Relaxed structures: Ta14WMo

One point defect at a time was put into Ta14WMo: H interstitial; O interstitial. The perfect cell has 32 atoms. Its lattice was held, and the atoms relaxed.

Ta14WMo (P4/mmm), relaxed in r2SCAN:
{"group": "P4/mmm", "cell": {"a": 6.568, "c": 6.573}, "sites": [["Mo", "1d", 0.5, 0.5, 0.5], ["Ta", "1a", 0, 0, 0], ["Ta", "1c", 0.5, 0.5, 0], ["Ta", "2e", 0, 0.5, 0.5], ["Ta", "2f", 0, 0.5, 0], ["Ta", "8r", 0.2503, 0.2503, 0.256], ["W", "1b", 0, 0, 0.5]]}

Ta14WMo (P4/mmm), relaxed in PBEsol:
{"group": "P4/mmm", "cell": {"a": 6.517, "c": 6.545}, "sites": [["Mo", "1d", 0.5, 0.5, 0.5], ["Ta", "1a", 0, 0, 0], ["Ta", "1c", 0.5, 0.5, 0], ["Ta", "2e", 0, 0.5, 0.5], ["Ta", "2f", 0, 0.5, 0], ["Ta", "8r", 0.2503, 0.2503, 0.2552], ["W", "1b", 0, 0, 0.5]]}

A neutral H interstitial in Ta14WMo (P4/mmm), 32-atom cell, relaxed in r2SCAN:
33
Lattice="-6.5681 6.5681 0 -6.5681 -6.5681 0 6.5681 0 6.5733" pbc="T T T"
Ta -6.569 -6.564 0
Ta -6.571 -3.291 0
Ta -3.291 -3.261 0
Ta -9.906 -0.035 0
Ta -6.517 -0.034 0
Ta -3.285 0.005 0
H -8.211 0.844 0
Ta -6.561 3.306 0
Ta -3.283 3.274 0
Ta -4.928 -4.928 1.681
Ta -8.217 -1.661 1.689
Ta -4.918 -1.647 1.682
Ta -1.639 -1.634 1.682
Ta -4.921 1.645 1.68
Ta -1.64 1.641 1.681
Ta -8.219 1.678 1.723
Ta -4.929 4.921 1.684
Ta -6.565 -3.279 3.276
Mo -3.283 -3.282 3.293
Ta 0.003 -3.279 3.297
W -6.569 0.002 3.29
Ta -3.282 0.002 3.278
W -0.001 0.002 3.283
Ta 3.286 0.002 3.295
Mo -3.283 3.286 3.28
Ta -1.64 -4.927 4.892
Ta -1.649 -1.661 4.884
Ta -4.929 -1.647 4.889
Ta 1.651 -1.647 4.892
Ta -4.928 1.641 4.893
Ta 1.647 1.645 4.893
Ta -1.651 1.678 4.85
Ta -1.639 4.934 4.892

A neutral H interstitial in Ta14WMo (P4/mmm), 32-atom cell, relaxed in PBEsol:
33
Lattice="-6.5167 6.5167 0 -6.5167 -6.5167 0 6.5167 0 6.5446" pbc="T T T"
Ta -6.519 -3.265 0
Ta -3.264 -3.24 0
Ta -9.832 -0.037 0
Ta -6.462 -0.035 0
Ta -3.255 0.005 0
Ta -0.005 0.004 0
H -8.146 0.843 0
Ta -3.258 3.249 0
Ta -6.511 3.275 0
Ta -4.891 -4.89 1.668
Ta -8.151 -1.643 1.674
Ta -4.876 -1.636 1.671
Ta -1.627 -1.623 1.67
Ta -4.882 1.632 1.668
Ta -1.627 1.629 1.666
Ta -8.155 1.666 1.716
Ta -4.894 4.882 1.673
Ta -6.513 -3.253 3.259
Mo -3.258 -3.255 3.282
Ta 0.004 -3.252 3.286
W -6.517 0.003 3.277
Ta -3.257 0.002 3.264
W 0 0.003 3.268
Ta 3.259 0.002 3.281
Mo -3.258 3.262 3.262
Ta -1.638 1.666 4.829
Ta -1.627 -4.887 4.878
Ta -4.894 -1.635 4.872
Ta -1.635 -1.643 4.87
Ta 1.641 -1.636 4.874
Ta -4.891 1.627 4.876
Ta 1.635 1.632 4.876
Ta -1.627 4.894 4.874

A neutral O interstitial in Ta14WMo (P4/mmm), 32-atom cell, relaxed in r2SCAN:
{"group": "I4mm", "cell": {"a": 9.289, "c": 13.147}, "sites": [["Mo", "2a", 0, 0, 0.2189], ["Mo", "2a", 0, 0, 0.7517], ["O", "2a", 0, 0, 0.3718], ["Ta", "2a", 0, 0, 0.5245], ["Ta", "2a", 0, 0, 0.9898], ["Ta", "4b", 0, 0.5, 0.4954], ["Ta", "8c", 0.2479, 0.2479, 0.2462], ["Ta", "8c", 0.2496, 0.2496, 0.4962], ["Ta", "8d", 0, 0.2444, 0.3694], ["Ta", "8d", 0, 0.2519, 0.1189], ["Ta", "8d", 0, 0.2541, 0.8681], ["Ta", "8d", 0, 0.2562, 0.6283], ["W", "4b", 0, 0.5, 0.2471]]}

A neutral O interstitial in Ta14WMo (P4/mmm), 32-atom cell, relaxed in PBEsol:
{"group": "I4mm", "cell": {"a": 9.216, "c": 13.089}, "sites": [["Mo", "2a", 0, 0, 0.2188], ["Mo", "2a", 0, 0, 0.752], ["O", "2a", 0, 0, 0.3712], ["Ta", "2a", 0, 0, 0.5244], ["Ta", "2a", 0, 0, 0.9896], ["Ta", "4b", 0, 0.5, 0.4954], ["Ta", "8c", 0.2482, 0.2482, 0.2461], ["Ta", "8c", 0.2495, 0.2495, 0.4963], ["Ta", "8d", 0, 0.2447, 0.3694], ["Ta", "8d", 0, 0.2522, 0.1187], ["Ta", "8d", 0, 0.2539, 0.8687], ["Ta", "8d", 0, 0.2558, 0.628], ["W", "4b", 0, 0.5, 0.2471]]}
